Relaxed structures: Sn3GeO8

In Sn3GeO8, one Sn atom in 6 (site 2 of 3) was replaced by Ga or Sb. All runs used one cell of 24 atoms, in which the atoms and the lattice relaxed.

Sn3GeO8 (Pmmm), relaxed in PBE (VASP):
{"group": "Pmmm", "cell": {"a": 3.169, "b": 6.689, "c": 6.756}, "sites": [["Ge", "1g", 0, 0.5, 0.5], ["O", "2m", 0, 0.3058, 0], ["O", "2n", 0, 0.2061, 0.5], ["O", "2s", 0.5, 0, 0.1951], ["O", "2t", 0.5, 0.5, 0.3183], ["Sn", "1a", 0, 0, 0], ["Sn", "1d", 0.5, 0, 0.5], ["Sn", "1f", 0.5, 0.5, 0]]}

Ga substituting for Sn (site 2 of 3) in Sn3GeO8 (Pmmm), 1 in 6, relaxed in PBE (VASP):
{"group": "Cmmm", "cell": {"a": 6.274, "b": 13.426, "c": 6.663}, "sites": [["Ga", "2a", 0, 0, 0], ["Ge", "4j", 0, 0.2502, 0.5], ["O", "4k", 0, 0, 0.2986], ["O", "4l", 0, 0.5, 0.307], ["O", "8n", 0, 0.2528, 0.2092], ["O", "8p", 0.2425, 0.0969, 0], ["O", "8q", 0.2484, 0.1595, 0.5], ["Sn", "2b", 0, 0.5, 0], ["Sn", "4e", 0.25, 0.25, 0], ["Sn", "4h", 0.246, 0, 0.5]]}

Sb substituting for Sn (site 2 of 3) in Sn3GeO8 (Pmmm), 1 in 6, relaxed in PBE (VASP):
{"group": "Cmmm", "cell": {"a": 6.388, "b": 13.583, "c": 6.712}, "sites": [["Ge", "4j", 0, 0.2503, 0.5], ["O", "4k", 0, 0, 0.3007], ["O", "4l", 0, 0.5, 0.3037], ["O", "8n", 0, 0.2528, 0.204], ["O", "8p", 0.2424, 0.0956, 0], ["O", "8q", 0.2481, 0.1584, 0.5], ["Sb", "2a", 0, 0, 0], ["Sn", "2b", 0, 0.5, 0], ["Sn", "4e", 0.25, 0.25, 0], ["Sn", "4h", 0.2487, 0.5, 0.5]]}
